Crystal record: Pt2Cu3 (I4/mmm)

Pt2Cu3 was derived from Pt2Ni3 (I4/mmm; itself made from Ni by substitution) by replacing Ni by Cu.

PBE: plane-wave DFT (Quantum ESPRESSO), gave the structure
SevenNet-0: machine-learned potential, relaxed for itself
r2SCAN: meta-GGA DFT (VASP), at the PBE geometry

Computing times, on virtual CPUs of a shared server
Method | k-points | One run
PBE (Quantum ESPRESSO) | 14×14×14 | 2.5 min on 8 CPUs
r2SCAN (VASP) | 14×14×14 | not given
SevenNet-0 | n/a | under 1 s on 1 CPU
One run is the wall time to compute the 5-atom cell from scratch, at fixed geometry with those k-points, plus any analysis of its bands, orbitals and charges, which differs between methods.

The density of states is a broadened average over interpolated bands, and can be 20% or more from the value at the Fermi level itself.

The crystal is tetragonal (I4/mmm). Its primitive cell in extended XYZ format, in Å:
5
Lattice="0 -2.7599 0 -2.7599 0 0 1.3799 -1.3799 -8.8045" pbc="T T T"
Cu 0 0 0
Cu -1.38 -1.38 -1.587
Cu 0 -2.76 -7.218
Pt 0 -2.76 -3.376
Pt -1.38 -1.38 -5.429

At 0 K, SevenNet-0 finds no imaginary vibration in a supercell of 80 atoms.

Property | PBE | SevenNet-0 | r2SCAN
Formation energy (eV/atom) | −0.070 | −0.044 | n/a
Volume per atom (Å³) | 13.41 | 13.30 | n/a
Bulk modulus (GPa) | n/a | 197 | n/a
Density of states at E_F (states/eV per atom) | 0.63 | n/a | 0.56

It has no band gap in PBE, and the states at the Fermi level are mainly Pt d and Cu d.